Relaxed structures: Mg4SnSe5

Shear strain was applied to Mg4SnSe5 between [0001] and [11-20]. The strain is the decrease of the right angle between them, in hundredths of a radian. Indices refer to the conventional cell of the ordered crystal (R-3m). Only the atoms relaxed in the strained cells.

Mg4SnSe5 (R-3m), +1.12% shear strain between [0001] and [11-20], relaxed in r2SCAN (VASP):
{"group": "P-1", "cell": {"a": 3.935, "b": 3.935, "c": 16.436, "alpha": 89.68, "beta": 83.44, "gamma": 60.0}, "sites": [["Mg", "2i", 0.1925, 0.4034, 0.2122], ["Mg", "2i", 0.3973, 0.8013, 0.4041], ["Se", "1g", 0, 0.5, 0.5], ["Se", "2i", 0.2055, 0.8973, 0.6918], ["Se", "2i", 0.4115, 0.2948, 0.8813], ["Sn", "1a", 0, 0, 0]]}

Mg4SnSe5 (R-3m), +1.12% shear strain between [0001] and [11-20], relaxed in PBEsol (VASP):
{"group": "P-1", "cell": {"a": 3.92, "b": 3.92, "c": 16.333, "alpha": 83.43, "beta": 89.68, "gamma": 60.0}, "sites": [["Mg", "2i", 0.097, 0.3068, 0.2884], ["Mg", "2i", 0.3011, 0.8976, 0.9039], ["Se", "1c", 0, 0.5, 0], ["Se", "2i", 0.2046, 0.0895, 0.6176], ["Se", "2i", 0.3977, 0.7048, 0.1923], ["Sn", "1h", 0.5, 0.5, 0.5]]}

Mg4SnSe5 (R-3m), +2.25% shear strain between [0001] and [11-20], relaxed in r2SCAN (VASP):
{"group": "P-1", "cell": {"a": 3.935, "b": 3.935, "c": 16.415, "alpha": 89.36, "beta": 83.76, "gamma": 60.0}, "sites": [["Mg", "2i", 0.1934, 0.4025, 0.2122], ["Mg", "2i", 0.3975, 0.8011, 0.4041], ["Se", "1g", 0, 0.5, 0.5], ["Se", "2i", 0.2053, 0.8975, 0.6918], ["Se", "2i", 0.4103, 0.2959, 0.8813], ["Sn", "1a", 0, 0, 0]]}

Mg4SnSe5 (R-3m), +2.25% shear strain between [0001] and [11-20], relaxed in PBEsol (VASP):
{"group": "P-1", "cell": {"a": 3.92, "b": 3.92, "c": 16.312, "alpha": 83.74, "beta": 89.36, "gamma": 60.0}, "sites": [["Mg", "2i", 0.0979, 0.3058, 0.2884], ["Mg", "2i", 0.3009, 0.8978, 0.9039], ["Se", "1c", 0, 0.5, 0], ["Se", "2i", 0.2034, 0.0908, 0.6176], ["Se", "2i", 0.3979, 0.7045, 0.1923], ["Sn", "1h", 0.5, 0.5, 0.5]]}

Mg4SnSe5 (R-3m), +3.38% shear strain between [0001] and [11-20], relaxed in r2SCAN (VASP):
{"group": "P-1", "cell": {"a": 3.935, "b": 3.935, "c": 16.394, "alpha": 89.04, "beta": 84.07, "gamma": 60.01}, "sites": [["Mg", "2i", 0.1945, 0.4016, 0.2122], ["Mg", "2i", 0.3978, 0.8009, 0.4041], ["Se", "1g", 0, 0.5, 0.5], ["Se", "2i", 0.2049, 0.8976, 0.6918], ["Se", "2i", 0.409, 0.297, 0.8813], ["Sn", "1a", 0, 0, 0]]}

Mg4SnSe5 (R-3m), +3.38% shear strain between [0001] and [11-20], relaxed in PBEsol (VASP):
{"group": "P-1", "cell": {"a": 3.92, "b": 3.92, "c": 16.292, "alpha": 84.06, "beta": 89.04, "gamma": 60.01}, "sites": [["Mg", "2i", 0.0987, 0.3049, 0.2884], ["Mg", "2i", 0.3008, 0.898, 0.9039], ["Se", "1c", 0, 0.5, 0], ["Se", "2i", 0.2023, 0.0921, 0.6176], ["Se", "2i", 0.398, 0.7043, 0.1923], ["Sn", "1h", 0.5, 0.5, 0.5]]}
